Relaxed structures: GeSiO4

Biaxial strain was applied to GeSiO4 in the (001) plane. Positive strain is tensile. Indices refer to the conventional cell of the ordered crystal (Cmmm). On the tetragonal axes of the simpler crystal in which Si and Ge aren't told apart, (001) is of the type {001}. The atoms and the rest of the lattice relaxed, so that the only stress is the imposed one.

GeSiO4 (Cmmm), -1.5% biaxial strain in the (001) plane, relaxed in PBE (GPAW):
{"group": "Cmmm", "cell": {"a": 6.052, "b": 6.114, "c": 2.835}, "sites": [["Ge", "2a", 0, 0, 0], ["O", "4h", 0.2037, 0, 0.5], ["O", "4i", 0, 0.3135, 0], ["Si", "2c", 0, 0.5, 0.5]]}

GeSiO4 (Cmmm), -0.75% biaxial strain in the (001) plane, relaxed in PBE (GPAW):
{"group": "Cmmm", "cell": {"a": 6.098, "b": 6.161, "c": 2.821}, "sites": [["Ge", "2a", 0, 0, 0], ["O", "4h", 0.2033, 0, 0.5], ["O", "4i", 0, 0.3141, 0], ["Si", "2c", 0, 0.5, 0.5]]}

GeSiO4 (Cmmm), +0.75% biaxial strain in the (001) plane, relaxed in PBE (GPAW):
{"group": "Cmmm", "cell": {"a": 6.19, "b": 6.254, "c": 2.797}, "sites": [["Ge", "2a", 0, 0, 0], ["O", "4h", 0.2021, 0, 0.5], ["O", "4i", 0, 0.3156, 0], ["Si", "2c", 0, 0.5, 0.5]]}

GeSiO4 (Cmmm), +1.5% biaxial strain in the (001) plane, relaxed in PBE (GPAW):
{"group": "Cmmm", "cell": {"a": 6.236, "b": 6.3, "c": 2.786}, "sites": [["Ge", "2a", 0, 0, 0], ["O", "4h", 0.2013, 0, 0.5], ["O", "4i", 0, 0.3164, 0], ["Si", "2c", 0, 0.5, 0.5]]}

GeSiO4 (Cmmm), +1.5% biaxial strain in the (001) plane, other dimensions held, relaxed in PBE (GPAW):
{"group": "Cmmm", "cell": {"a": 6.236, "b": 6.3, "c": 2.809}, "sites": [["Ge", "2a", 0, 0, 0], ["O", "4h", 0.2012, 0, 0.5], ["O", "4i", 0, 0.3165, 0], ["Si", "2c", 0, 0.5, 0.5]]}
